Sc6Cd5Si (Cmmm)

This crystal was built from Sc6Zn5Si (Cmmm) by replacing Zn by Cd.

How was it computed?
r2SCAN: meta-GGA DFT (our DFT code), gave the structure
HSE06: hybrid DFT (our DFT code), relaxed for itself
PBEsol: plane-wave DFT (our DFT code), relaxed for itself
MACE-MPA-0: machine-learned potential, relaxed for itself

Computing times, on virtual CPUs of a shared AMD EPYC server
Method | k-points | One run
r2SCAN (our DFT code) | 8×8×5 | 2.1 min on 1 CPU
r2SCAN (VASP) | 8×8×5 | not given
PBEsol (our DFT code) | 8×8×5 | 77 s on 1 CPU
r2SCAN+D3(BJ) (our DFT code) | 8×8×5 | 70 s on 1 CPU
HSE06 (our DFT code) | 8×8×5 | 47 s on 16 CPUs
HISS (our DFT code) | 8×8×5 | 47 s on 16 CPUs
MACE-MPA-0 | n/a | under 1 s on 1 CPU
One run is the wall time to compute the 12-atom cell from scratch, at fixed geometry with those k-points, plus any analysis of its bands, orbitals and charges, which differs between methods.

HSE06 tends to make a metal's bands too wide and its moments too large, so a GGA is often nearer to measurement. The density of states is a broadened average over interpolated bands, and can be 20% or more from the value at the Fermi level itself.

Where are the atoms?
{"space_group": "Cmmm (No. 65)", "abc_angstrom": [4.918, 14.859, 6.913], "angles": [90, 90, 90], "sites": [["Si", "2c", 0, 0.5, 0.5], ["Sc", "4k", 0, 0, 0.2669], ["Sc", "8n", 0, 0.3417, 0.2561], ["Cd", "2b", 0, 0.5, 0], ["Cd", "4i", 0, 0.1697, 0], ["Cd", "4j", 0, 0.1794, 0.5]]}

What does the calculation predict?
Property | Method and value
Formation energy (eV/atom) | r2SCAN gives −0.391, HSE06 gives −0.378, PBEsol gives −0.390, MACE-MPA-0 gives −0.346
Volume per atom (Å³) | r2SCAN gives 21.05, HSE06 gives 21.22, PBEsol gives 20.40, MACE-MPA-0 gives 21.47
Bulk modulus (GPa) | MACE-MPA-0 gives 64
Density of states within 0.4 eV of E_F (states/eV per atom) | r2SCAN gives 0.74, HSE06 gives 0.54, PBEsol gives 0.83

It has no band gap in r2SCAN, and the states at the Fermi level are mainly Sc d. It has none in HSE06 or HISS either.

What is known of its stability?
At 0 K, MACE-MPA-0 finds no imaginary vibration in a supercell of 24 atoms.